PtCo4Pd (P3m1)

This crystal was modelled from FeCo4Pd (P3m1; itself made from Co by substitution) by replacing Fe by Pt.

Method
The geometry is from PBEsol (VASP, 500 eV cutoff) under symmetry constraints. Single-point runs followed with SCAN+rVV10 (VASP). Values from the machine-learned potential PET-OMat-S and r2SCAN (VASP) follow a separate relaxation.

Computing times, on virtual CPUs of a shared Intel Xeon server
Method | k-points | One run
PBEsol (VASP) | 18×18×3 | not given
SCAN+rVV10 (VASP) | 18×18×3 | not given
r2SCAN (VASP) | 18×18×3 | not given
PET-OMat-S | n/a | under 1 s on 1 CPU
PBEsol+DMFT (w2dynamics) | 22×22×4 | 17 min on 16 CPUs
One run is the wall time to compute the 6-atom cell from scratch, at fixed geometry with those k-points, plus any analysis of its bands, orbitals and charges, which differs between methods. DMFT's k-points and times are for primitive cells, which can have fewer atoms, and one run covers its bands and all the iterations of its loop.

SCAN+rVV10 is the meta-GGA SCAN with nonlocal correlation for dispersion forces. The density of states is a broadened average over interpolated bands, and can be 20% or more from the value at the Fermi level itself. The spins were started parallel, and another order may lie lower.

Properties
Spin moment per atom (μB): PBEsol gives 1.24, SCAN+rVV10 gives 1.33, r2SCAN gives 1.34
Volume per atom (Å³): PBEsol gives 12.14, PET-OMat-S gives 12.67, r2SCAN gives 12.49
Bulk modulus (GPa): PET-OMat-S gives 196
Density of states at E_F (states/eV per atom): PBEsol gives 0.83, SCAN+rVV10 gives 0.73, r2SCAN gives 0.72

It has no band gap in PBEsol, and the states at the Fermi level are mainly Co d. Dynamical mean-field theory (PBEsol+DMFT in w2dynamics; U = 7.3 eV and J = 0.88 eV on Co d; U = 5.1 eV and J = 0.7 eV on Pd d) describes the paramagnet at 600 K. Such results depend on U and J. The paramagnet is a metal whose quasiparticles are damped, so its mass enhancement is rough. It has a mass enhancement of 2.5 and unscreened d moments of up to 1.2 μB.

Stability
At 0 K, PET-OMat-S finds no imaginary vibration at the zone centre.

Structure
data_PtCo4Pd
_symmetry_space_group_name_H-M 'P3m1'
_symmetry_Int_Tables_number 156
_cell_length_a 2.603
_cell_length_b 2.603
_cell_length_c 12.412
_cell_angle_alpha 90
_cell_angle_beta 90
_cell_angle_gamma 120
loop_
_atom_site_label
_atom_site_fract_x
_atom_site_fract_y
_atom_site_fract_z
Pt1 0 0 0.7645
Co1 0 0 0.0882
Co2 0.3333 0.6667 0.2459
Co3 0 0 0.3969
Co4 0.3333 0.6667 0.937
Pd1 0.3333 0.6667 0.5675